Computed properties of HfTiCSi (Pmc21)

The starting structure is that of TiSi (Pnma), with half of the Si replaced by C and half of the Ti replaced by Hf in one ordered arrangement.

The geometry is from PBE (GPAW, 550 eV cutoff) under symmetry constraints. Values from the machine-learned potential PET-MAD-S 1.6 follow a separate relaxation.

Computing times, on virtual CPUs of a shared server
Method | k-points | One run
PBE (GPAW) | 11×8×6 | 3.1 min on 4 CPUs
r2SCAN (VASP) | 11×8×6 | not given
PET-MAD-S 1.6 | n/a | under 1 s on 1 CPU
One run is the wall time to compute the 8-atom cell from scratch, at fixed geometry with those k-points, plus any analysis of its bands, orbitals and charges, which differs between methods.

The density of states is a broadened average over interpolated bands, and can be 20% or more from the value at the Fermi level itself. The formation energy's elemental references include diamond-cubic C.

data_HfTiCSi
_symmetry_space_group_name_H-M 'Pmc21'
_symmetry_Int_Tables_number 26
_cell_length_a 3.332
_cell_length_b 4.812
_cell_length_c 6.645
_cell_angle_alpha 90
_cell_angle_beta 90
_cell_angle_gamma 90
loop_
_atom_site_label
_atom_site_fract_x
_atom_site_fract_y
_atom_site_fract_z
C1 0 0.3777 0.0485
Si1 0.5 0.1478 0.9644
Ti1 0.5 0.3648 0.3206
Hf1 0 0.1535 0.6665

At 0 K, PET-MAD-S 1.6 finds no imaginary vibration in a supercell of 32 atoms.

Property | Method and value
Formation energy (eV/atom) | PBE gives −0.367, PET-MAD-S 1.6 gives −0.438
Volume per atom (Å³) | PBE gives 13.31, PET-MAD-S 1.6 gives 13.07
Bulk modulus (GPa) | PET-MAD-S 1.6 gives 181
Density of states at E_F (states/eV per atom) | PBE gives 0.32

It has no band gap in PBE, and the states at the Fermi level are mainly Ti d and Hf d.